Relaxed structures: Ti3Ir2Pt

Films of Ti3Ir2Pt were cut with (110) or (101) faces. Each has the bulk's composition, and bare surfaces. Indices refer to the conventional cell of the ordered crystal (P4/mmm). On the tetragonal axes of the simpler crystal in which Ir and Pt aren't told apart, (110) is of the type {110} and (101) is of the type {301}. The in-plane lattice was held at the bulk's, and all atoms relaxed.

Ti3Ir2Pt (P4/mmm), relaxed in PBEsol:
{"group": "P4/mmm", "cell": {"a": 2.868, "c": 10.778}, "sites": [["Ir", "2h", 0.5, 0.5, 0.1612], ["Pt", "1d", 0.5, 0.5, 0.5], ["Ti", "1a", 0, 0, 0], ["Ti", "2g", 0, 0, 0.3239]]}

The (110) surface of Ti3Ir2Pt (P4/mmm), 8.1 Å film, relaxed in r2SCAN:
24
Lattice="10.8222 0 0 0 4.0852 0 0 0 19.0835" pbc="T T F"
Ti 0 2.043 6.114
Ti 3.224 2.043 6.35
Ti 7.598 2.043 6.35
Ir 1.684 0 6.533
Ir 9.138 0 6.533
Pt 5.411 0 6.748
Ti 0 0 8.429
Ti 3.482 0 8.472
Ti 7.34 0 8.472
Ir 1.666 2.043 8.499
Ir 9.156 2.043 8.499
Pt 5.411 2.043 8.583
Pt 5.411 0 10.5
Ir 1.666 0 10.584
Ir 9.156 0 10.584
Ti 3.482 2.043 10.611
Ti 7.34 2.043 10.611
Ti 0 2.043 10.654
Pt 5.411 2.043 12.335
Ir 1.684 2.043 12.551
Ir 9.138 2.043 12.551
Ti 3.224 0 12.734
Ti 7.598 0 12.734
Ti 0 0 12.97

The (110) surface of Ti3Ir2Pt (P4/mmm), 8.1 Å film, relaxed in PBEsol:
24
Lattice="10.7775 0 0 0 4.0558 0 0 0 19.0835" pbc="T T F"
Ti 0 2.028 6.162
Ti 3.246 2.028 6.43
Ti 7.532 2.028 6.43
Ir 1.674 0 6.548
Ir 9.104 0 6.548
Pt 5.389 0 6.755
Ti 0 0 8.439
Ti 3.472 0 8.508
Ti 7.306 0 8.508
Ir 1.64 2.028 8.508
Ir 9.138 2.028 8.508
Pt 5.389 2.028 8.579
Pt 5.389 0 10.505
Ir 1.64 0 10.575
Ir 9.138 0 10.575
Ti 0 2.028 10.644
Ti 3.472 2.028 10.576
Ti 7.306 2.028 10.576
Pt 5.389 2.028 12.329
Ir 1.674 2.028 12.535
Ir 9.104 2.028 12.535
Ti 3.246 0 12.653
Ti 7.532 0 12.653
Ti 0 0 12.922

The (101) surface of Ti3Ir2Pt (P4/mmm), 11.1 Å film, relaxed in r2SCAN:
24
Lattice="11.201 0 0 0 2.8887 0 0 0 23.1918" pbc="T T F"
Ir 1.511 1.444 6.606
Ti 7.119 0 6.867
Ti 10.746 0 7.238
Pt 4.995 1.444 7.514
Ti 2.796 0 8.214
Ir 8.766 1.444 8.241
Ti 6.408 0 9.281
Ir 0.681 1.444 9.275
Ti 9.814 0 10.143
Pt 3.91 1.444 10.205
Ir 7.806 1.444 11.141
Ti 1.857 0 11.328
Ti 5.642 0 11.864
Ir 10.893 1.444 12.051
Ti 8.886 0 13.049
Pt 3.589 1.444 12.987
Ti 1.091 0 13.911
Ir 6.818 1.444 13.917
Ti 4.703 0 14.977
Ir 9.934 1.444 14.951
Pt 2.503 1.444 15.677
Ti 7.953 0 15.954
Ti 0.38 0 16.325
Ir 5.988 1.444 16.585

The (101) surface of Ti3Ir2Pt (P4/mmm), 11.1 Å film, relaxed in PBEsol:
24
Lattice="11.1525 0 0 0 2.8679 0 0 0 23.1918" pbc="T T F"
Ir 1.465 1.434 6.653
Ti 7.064 0 6.858
Ti 10.641 0 7.274
Pt 4.947 1.434 7.54
Ti 2.76 0 8.26
Ir 8.644 1.434 8.284
Ti 6.36 0 9.308
Ir 0.648 1.434 9.282
Ti 9.751 0 10.15
Pt 3.932 1.434 10.221
Ir 7.761 1.434 11.153
Ti 1.844 0 11.296
Ti 5.622 0 11.896
Ir 10.858 1.434 12.039
Ti 8.868 0 13.042
Pt 3.534 1.434 12.971
Ti 1.106 0 13.884
Ir 6.819 1.434 13.909
Ti 4.707 0 14.932
Ir 9.975 1.434 14.908
Pt 2.519 1.434 15.652
Ti 7.978 0 15.917
Ti 0.403 0 16.334
Ir 6.001 1.434 16.539
